Tetragonal Ba5Ni2CrO10 from first principles

The starting structure is that of Sr5Ni2BiO10 (I4/mmm), with Bi replaced by Cr, and Sr replaced by Ba.

VASP relaxed the atoms and the lattice in PBE+U, with PBE PAW potentials (O, Cr_pv, Ni_pv, Ba_sv_GW), a 520 eV cutoff, Gaussian smearing of 0.05 eV, U = 3.7 eV on Cr d, U = 6.2 eV on Ni d and 4×4×4 k-points along the computed cell's own vectors. r2SCAN was run once at that geometry, with no U, from the same starting spins. Its potential for Cr has the 3p shell in the core. The spins are collinear and spin–orbit coupling is left out, so no moment has an orbital part. An atom's moment is the part within a sphere round it, so the atoms' moments needn't add up to the cell's. In a test, such moments on V to Ni lay typically 0.2 to 0.4 μB from measured ordered moments. In a test, a search of spin orders like the one below ended with antiparallel spins for three in four known antiferromagnets, and with parallel ones for seven in eight ferromagnets.

Computing times, on virtual CPUs of a shared Intel Xeon server
Method | k-points | Work | Runs | Total CPU time
PBE+U (VASP) | 4×4×4 | 1 cell of 18 atoms, relaxed | 12 | 7.7 h
r2SCAN (VASP) | 4×4×4 | 1 cell of 18 atoms, fixed geometry | 1 | 53 min
A total includes any relaxation, mostly from another method's geometry, and further runs for band edges, spin states, other properties or references, whose cells and meshes can differ.

A machine-learned potential finds that the relaxed structure, once disturbed, distorts and gains about 203 meV per atom or more. In a metal, r2SCAN tends to overstate moments. The PBE+U formation energy is against the pure elements, each relaxed by the same method but with no U on Cr or Ni. It includes the fitted corrections of Wang et al. (2021) that the Materials Project uses: −0.687 eV for each O, −1.999 eV for each Cr and −2.541 eV for each Ni. In a test on known compounds, such values lay typically 0.05 eV per atom from measured enthalpies, and over 0.18 in one case of ten. It doesn't show whether the crystal is stable against other compounds.

Net spin moment of the 18-atom cell: PBE+U gives 4.00 μB, r2SCAN gives 4.25 μB
Formation energy: PBE+U gives −2.200 eV/atom
Volume: PBE+U gives 16.19 Å³ per atom

In PBE+U the state given has parallel spins, and no gap or one of under 0.1 eV. Its spins started with sizes of 4 μB on Cr and 3 μB on Ni. The crystal was first relaxed from a start with parallel spins, and two other patterns of signs were then tried at that geometry. The first state is the one given. The nearest other had antiparallel spins that don't cancel, with a net moment of 0.26 μB for this cell, and lay 3 meV per atom of Cr or Ni above it. So small a difference leaves the true order open. The relaxation kept the symmetry of the atoms and their starting spins. Any distortions of under 0.02 Å were then averaged out.

The crystal is tetragonal, I4/mmm (No. 139), with a = 5.537 Å, c = 19.007 Å. These and the sites are of the conventional cell, and the computed one has 18 atoms.

Element | Site | Position | Spin moment in PBE+U (μB) | Spin moment in r2SCAN (μB)
O | 8f | 1/4, 1/4, 1/4 | −0.17 | −0.04
O | 4e | 0, 0, 0.1335 | −0.09 | 0.06
O | 4e | 0, 0, 0.4090 | −0.20 | −0.20
O | 4c | 0, 1/2, 0 | −0.14 | −0.11
Cr | 2b | 0, 0, 1/2 | 2.56 | 2.49
Ni | 4e | 0, 0, 0.2375 | 1.52 | 1.15
Ba | 2a | 0, 0, 0 | −0.01 | 0.01
Ba | 8g | 0, 1/2, 0.1468 | 0.00 | 0.00